Relaxed structures: La2IrO5

Hydrostatic pressure was applied to La2IrO5. The atoms and the lattice relaxed at each pressure.

La2IrO5 (I4/m), at 2.5 GPa, relaxed in r2SCAN (VASP):
{"group": "I4/m", "cell": {"a": 9.074, "c": 5.645}, "sites": [["Ir", "4e", 0, 0, 0.2679], ["La", "8h", 0.1032, 0.3163, 0], ["O", "4d", 0, 0.5, 0.25], ["O", "16i", 0.0954, 0.8106, 0.2531]]}

La2IrO5 (I4/m), at 2.5 GPa, relaxed in PBEsol (VASP):
{"group": "I4/m", "cell": {"a": 9.019, "c": 5.565}, "sites": [["Ir", "4e", 0, 0, 0.2639], ["La", "8h", 0.1024, 0.3154, 0], ["O", "4d", 0, 0.5, 0.25], ["O", "16i", 0.0957, 0.8098, 0.2541]]}

La2IrO5 (I4/m), at 5 GPa, relaxed in r2SCAN (VASP):
{"group": "I4/m", "cell": {"a": 9.039, "c": 5.596}, "sites": [["Ir", "4e", 0, 0, 0.2668], ["La", "8h", 0.103, 0.316, 0], ["O", "4d", 0, 0.5, 0.25], ["O", "16i", 0.0957, 0.8102, 0.2536]]}

La2IrO5 (I4/m), at 5 GPa, relaxed in PBEsol (VASP):
{"group": "I4/m", "cell": {"a": 8.984, "c": 5.519}, "sites": [["Ir", "4e", 0, 0, 0.2634], ["La", "8h", 0.1021, 0.315, 0], ["O", "4d", 0, 0.5, 0.25], ["O", "16i", 0.096, 0.8095, 0.2548]]}

La2IrO5 (I4/m), at 7.5 GPa, relaxed in r2SCAN (VASP):
{"group": "I4/m", "cell": {"a": 9.007, "c": 5.551}, "sites": [["Ir", "4e", 0, 0, 0.2658], ["La", "8h", 0.1028, 0.3156, 0], ["O", "4d", 0, 0.5, 0.25], ["O", "16i", 0.096, 0.8099, 0.2542]]}

La2IrO5 (I4/m), at 7.5 GPa, relaxed in PBEsol (VASP):
{"group": "I4/m", "cell": {"a": 8.953, "c": 5.476}, "sites": [["Ir", "4e", 0, 0, 0.2627], ["La", "8h", 0.1018, 0.3146, 0], ["O", "4d", 0, 0.5, 0.25], ["O", "16i", 0.0964, 0.8092, 0.2555]]}

La2IrO5 (I4/m), at 10 GPa, relaxed in r2SCAN (VASP):
{"group": "I4/m", "cell": {"a": 8.977, "c": 5.509}, "sites": [["Ir", "4e", 0, 0, 0.2651], ["La", "8h", 0.1026, 0.3153, 0], ["O", "4d", 0, 0.5, 0.25], ["O", "16i", 0.0963, 0.8097, 0.2547]]}

La2IrO5 (I4/m), at 10 GPa, relaxed in PBEsol (VASP):
{"group": "I4/m", "cell": {"a": 8.922, "c": 5.436}, "sites": [["Ir", "4e", 0, 0, 0.2622], ["La", "8h", 0.1015, 0.3142, 0], ["O", "4d", 0, 0.5, 0.25], ["O", "16i", 0.0967, 0.8089, 0.2561]]}
